Relaxed structures: AgBiSe2

In AgBiSe2, every Ag atom was replaced by Li or Na. Each began in the structure of AgBiSe2, and the atoms and the lattice relaxed within its symmetry.

NaBiSe2 (R-3m), held on the lattice of AgBiSe2, relaxed in PBEsol (VASP):
{"group": "R-3m", "cell": {"a": 4.132, "c": 19.277}, "sites": [["Bi", "3a", 0, 0, 0], ["Na", "3b", 0, 0, 0.5], ["Se", "6c", 0, 0, 0.2483]]}
